Relaxed structures: Hf4TiN5

Films of Hf4TiN5 with (110) faces were cut to different thicknesses. Each has the bulk's composition, and bare surfaces. Indices refer to the conventional cell of the ordered crystal (I4/m). On the cubic axes of the simpler crystal in which Ti and Hf aren't told apart, (110) is of the type {210}. The in-plane lattice was held at the bulk's, and all atoms relaxed.

Hf4TiN5 (I4/m), relaxed in PBEsol:
{"group": "I4/m", "cell": {"a": 7.042, "c": 4.459}, "sites": [["Hf", "8h", 0.1022, 0.7015, 0.5], ["N", "2b", 0, 0, 0.5], ["N", "8h", 0.0992, 0.7021, 0], ["Ti", "2a", 0, 0, 0]]}

Hf4TiN5 (I4/m), relaxed in r2SCAN+D3(BJ):
{"group": "I4/m", "cell": {"a": 7.061, "c": 4.469}, "sites": [["Hf", "8h", 0.1033, 0.7014, 0.5], ["N", "2b", 0, 0, 0.5], ["N", "8h", 0.0995, 0.7004, 0], ["Ti", "2a", 0, 0, 0]]}

The (110) surface of Hf4TiN5 (I4/m), 5.0 Å film, relaxed in r2SCAN:
10
Lattice="4.4832 0 0 -2.2416 5.0095 0 0 0 16.9916" pbc="T T F"
N 2.242 1.078 6.545
Hf 0 0.969 6.634
Hf 2.242 2.972 7.466
N 0 2.861 7.575
N 0 0 8.496
Ti 2.242 0 8.496
N 2.242 2.148 9.417
Hf 0 2.037 9.525
N 0 3.931 10.447
Hf 2.242 4.041 10.358

The (110) surface of Hf4TiN5 (I4/m), 5.0 Å film, relaxed in PBEsol:
10
Lattice="4.4589 0 0 -2.2294 4.9794 0 0 0 16.9916" pbc="T T F"
N 2.229 1.069 6.537
Hf 0 0.979 6.646
Hf 2.229 2.956 7.484
N 0 2.869 7.571
N 0 0 8.496
Ti 2.229 0 8.496
N 2.229 2.111 9.42
Hf 0 2.023 9.508
Hf 2.229 4.001 10.346
N 0 3.911 10.455

The (110) surface of Hf4TiN5 (I4/m), 5.0 Å film, relaxed in r2SCAN+D3(BJ):
10
Lattice="4.4688 0 0 -2.2344 4.9932 0 0 0 16.9916" pbc="T T F"
N 2.234 1.074 6.54
Hf 0 0.966 6.631
Hf 2.234 2.965 7.467
N 0 2.857 7.575
N 0 0 8.496
Ti 2.234 0 8.496
N 2.234 2.137 9.416
Hf 0 2.028 9.525
Hf 2.234 4.027 10.361
N 0 3.92 10.452

The (110) surface of Hf4TiN5 (I4/m), 10.0 Å film, relaxed in r2SCAN:
20
Lattice="4.4832 0 0 -2.2416 5.0095 0 0 0 21.9729" pbc="T T F"
N 2.242 1.041 6.519
Hf 0 0.991 6.62
N 0 2.881 7.488
Hf 2.242 2.918 7.524
Ti 0 4.849 8.329
N 0 0.006 8.474
Hf 0 1.984 9.513
N 2.242 1.982 9.466
N 0 4.019 10.427
Hf 2.242 4.059 10.439
N 0 0.99 11.546
Hf 2.242 0.951 11.534
Hf 0 3.026 12.46
N 2.242 3.027 12.506
N 0 5.004 13.499
Ti 0 0.16 13.644
Hf 2.242 2.092 14.449
N 0 2.128 14.485
Hf 0 4.019 15.353
N 2.242 3.968 15.454

The (110) surface of Hf4TiN5 (I4/m), 10.0 Å film, relaxed in PBEsol:
20
Lattice="4.4589 0 0 -2.2294 4.9794 0 0 0 21.9729" pbc="T T F"
N 2.229 1.018 6.537
Hf 0 1.014 6.653
N 0 2.898 7.483
Hf 2.229 2.889 7.569
Ti 0 4.823 8.364
N -2.229 4.979 8.479
Hf 0 1.975 9.523
N 2.229 1.95 9.477
N 0 3.999 10.425
Hf 2.229 4.032 10.458
Hf 2.229 0.947 11.515
N 0 0.981 11.548
Hf 0 3.004 12.45
N 2.229 3.029 12.496
N 2.229 0.001 13.494
Ti 0 0.157 13.609
Hf 2.229 2.09 14.404
N 0 2.081 14.49
Hf 0 3.966 15.32
N 2.229 3.961 15.436

The (110) surface of Hf4TiN5 (I4/m), 10.0 Å film, relaxed in r2SCAN+D3(BJ):
20
Lattice="4.4688 0 0 -2.2344 4.9932 0 0 0 21.9729" pbc="T T F"
N 2.234 1.035 6.52
Hf 0 0.987 6.621
N 0 2.875 7.491
Hf 2.234 2.911 7.528
Ti 0 4.839 8.344
N 0 0.005 8.476
Hf 0 1.975 9.514
N 2.234 1.972 9.467
N 0 4.006 10.428
Hf 2.234 4.043 10.44
N 0 0.987 11.545
Hf 2.234 0.95 11.532
Hf 0 3.018 12.459
N 2.234 3.021 12.505
N 0 4.988 13.497
Ti 0 0.155 13.629
Hf 2.234 2.083 14.445
N 0 2.118 14.481
Hf 0 4.007 15.352
N 2.234 3.958 15.453

The (110) surface of Hf4TiN5 (I4/m), 14.9 Å film, relaxed in r2SCAN:
30
Lattice="4.4832 0 0 -2.2416 5.0095 0 0 0 26.9543" pbc="T T F"
N 2.242 1.045 6.511
Hf 0 0.991 6.605
N 0 2.882 7.469
Hf 2.242 2.922 7.515
Ti 0 4.85 8.316
N 0 0.005 8.457
Hf 0 1.975 9.497
N 2.242 1.989 9.452
N 0 4.016 10.439
Hf 2.242 4.056 10.432
N 0 0.987 11.515
Hf 2.242 0.978 11.499
Hf 0 2.995 12.487
N 2.242 3.029 12.466
Ti 0 0 13.477
N 2.242 0 13.477
N 0 1.981 14.488
Hf 2.242 2.014 14.467
N 2.242 4.023 15.439
Hf 0 4.032 15.456
Hf 0 0.954 16.522
N 2.242 0.994 16.515
N 0 3.02 17.502
Hf 2.242 3.035 17.458
N 2.242 5.004 18.498
Ti 2.242 0.159 18.638
Hf 0 2.087 19.44
N 2.242 2.128 19.485
Hf 2.242 4.019 20.349
N 0 3.965 20.443

The (110) surface of Hf4TiN5 (I4/m), 14.9 Å film, relaxed in PBEsol:
30
Lattice="4.4589 0 0 -2.2294 4.9794 0 0 0 26.9543" pbc="T T F"
N 2.229 1.022 6.543
Hf 0 1.015 6.656
N 0 2.901 7.479
Hf 2.229 2.895 7.577
Ti 0 4.821 8.379
N 2.229 4.978 8.475
Hf 0 1.967 9.522
N 2.229 1.958 9.476
N 0 3.992 10.454
Hf 2.229 4.027 10.461
N 0 0.975 11.536
Hf 2.229 0.972 11.501
Hf 0 2.978 12.489
N 2.229 3.016 12.478
Ti 0 0 13.477
N 2.229 0 13.477
N 0 1.963 14.476
Hf 2.229 2.002 14.465
N 2.229 4.004 15.418
Hf 0 4.007 15.453
Hf 0 0.952 16.493
N 2.229 0.987 16.5
Hf 2.229 3.012 17.432
N 0 3.021 17.478
N 0 0.001 18.48
Ti 2.229 0.158 18.575
Hf 0 2.084 19.377
N 2.229 2.079 19.476
Hf 2.229 3.964 20.298
N 0 3.957 20.411

The (110) surface of Hf4TiN5 (I4/m), 14.9 Å film, relaxed in r2SCAN+D3(BJ):
30
Lattice="4.4688 0 0 -2.2344 4.9932 0 0 0 26.9543" pbc="T T F"
N 2.234 1.038 6.52
Hf 0 0.987 6.615
N 0 2.877 7.48
Hf 2.234 2.915 7.527
Ti 0 4.841 8.342
N 0 0.004 8.466
Hf 0 1.967 9.505
N 2.234 1.978 9.46
N 0 4.002 10.447
Hf 2.234 4.039 10.442
N 0 0.983 11.522
Hf 2.234 0.974 11.504
Hf 0 2.987 12.49
N 2.234 3.02 12.47
Ti 0 0 13.477
N 2.234 0 13.477
N 0 1.973 14.485
Hf 2.234 2.006 14.464
N 2.234 4.011 15.433
Hf 0 4.019 15.451
Hf 0 0.954 16.513
N 2.234 0.992 16.507
Hf 2.234 3.026 17.449
N 0 3.015 17.494
N 2.234 4.989 18.488
Ti 2.234 0.152 18.612
Hf 0 2.079 19.427
N 2.234 2.116 19.474
Hf 2.234 4.006 20.34
N 0 3.955 20.434

The (110) surface of Hf4TiN5 (I4/m), 19.9 Å film, relaxed in r2SCAN:
40
Lattice="4.4832 0 0 -2.2416 5.0095 0 0 0 31.9357" pbc="T T F"
N 2.242 1.026 6.49
Hf 0 0.975 6.587
N 0 2.868 7.447
Hf 2.242 2.904 7.498
Ti 0 4.826 8.289
N 2.242 5.002 8.434
N 2.242 1.971 9.432
Hf 0 1.967 9.483
N 0 4.004 10.429
Hf 2.242 4.046 10.412
N 0 0.983 11.499
Hf 2.242 0.964 11.466
N 2.242 3.014 12.446
Hf 0 2.988 12.482
Ti 0 0.007 13.458
N 0 5.003 13.457
Hf 2.242 2 14.449
N 0 1.993 14.469
N 2.242 4.014 15.448
Hf 0 4.029 15.46
Hf 0 0.981 16.476
N 2.242 0.996 16.487
N 0 3.016 17.467
Hf 2.242 3.01 17.486
N 0 0.006 18.479
Ti 0 5.002 18.478
Hf 0 2.022 19.453
N 2.242 1.995 19.489
N 0 4.026 20.436
Hf 2.242 4.045 20.47
N 0 1.005 21.507
Hf 2.242 0.963 21.524
Hf 0 3.042 22.453
N 2.242 3.038 22.503
N 2.242 0.008 23.502
Ti 0 0.184 23.646
Hf 2.242 2.105 24.437
N 0 2.142 24.488
Hf 0 4.035 25.348
N 2.242 3.984 25.446

The (110) surface of Hf4TiN5 (I4/m), 19.9 Å film, relaxed in PBEsol:
40
Lattice="4.4589 0 0 -2.2294 4.9794 0 0 0 31.9357" pbc="T T F"
N 2.229 1.006 6.538
Hf 0 1.002 6.652
N 0 2.889 7.476
Hf 2.229 2.88 7.574
Ti 0 4.807 8.381
N 2.229 4.969 8.467
N 2.229 1.943 9.47
Hf 0 1.962 9.524
N 0 3.981 10.46
Hf 2.229 4.016 10.457
N 0 0.971 11.537
Hf 2.229 0.962 11.489
Hf 0 2.975 12.496
N 2.229 3.005 12.475
N 0 4.974 13.469
Ti 2.229 4.976 13.485
N 0 1.973 14.47
Hf 2.229 1.986 14.464
N 2.229 3.995 15.445
Hf 0 4.003 15.461
Hf 0 0.976 16.475
N 2.229 0.984 16.491
N 0 3.007 17.466
Hf 2.229 2.993 17.471
N 0 0.005 18.466
Ti 2.229 0.003 18.451
Hf 0 2.004 19.44
N 2.229 1.974 19.461
N 0 4.009 20.399
Hf 2.229 4.017 20.447
N 0 0.998 21.476
Hf 2.229 0.963 21.479
Hf 0 3.017 22.411
N 2.229 3.036 22.466
N 2.229 0.011 23.469
Ti 0 0.172 23.555
Hf 2.229 2.1 24.362
N 0 2.09 24.46
Hf 0 3.977 25.284
N 2.229 3.973 25.397

The (110) surface of Hf4TiN5 (I4/m), 19.9 Å film, relaxed in r2SCAN+D3(BJ):
40
Lattice="4.4688 0 0 -2.2344 4.9932 0 0 0 31.9357" pbc="T T F"
N 2.234 1.021 6.508
Hf 0 0.974 6.605
N 0 2.865 7.466
Hf 2.234 2.898 7.52
Ti 0 4.819 8.327
N 2.234 4.986 8.451
N 2.234 1.962 9.449
Hf 0 1.961 9.499
N 0 3.991 10.446
Hf 2.234 4.031 10.43
N 0 0.979 11.514
Hf 2.234 0.963 11.48
Hf 0 2.98 12.492
N 2.234 3.007 12.458
Ti 0 0.003 13.468
N 0 4.987 13.464
N 0 1.985 14.471
Hf 2.234 1.993 14.455
N 2.234 4.001 15.449
Hf 0 4.016 15.462
Hf 0 0.977 16.474
N 2.234 0.992 16.487
N 0 3.009 17.464
Hf 2.234 3 17.48
N 0 0.006 18.471
Ti 0 4.99 18.468
Hf 0 2.013 19.444
N 2.234 1.986 19.478
N 0 4.014 20.422
Hf 2.234 4.031 20.455
N 0 1.003 21.49
Hf 2.234 0.962 21.506
Hf 0 3.032 22.436
N 2.234 3.032 22.487
N 2.234 0.007 23.484
Ti 0 0.174 23.609
Hf 2.234 2.095 24.416
N 0 2.128 24.469
Hf 0 4.019 25.33
N 2.234 3.972 25.428
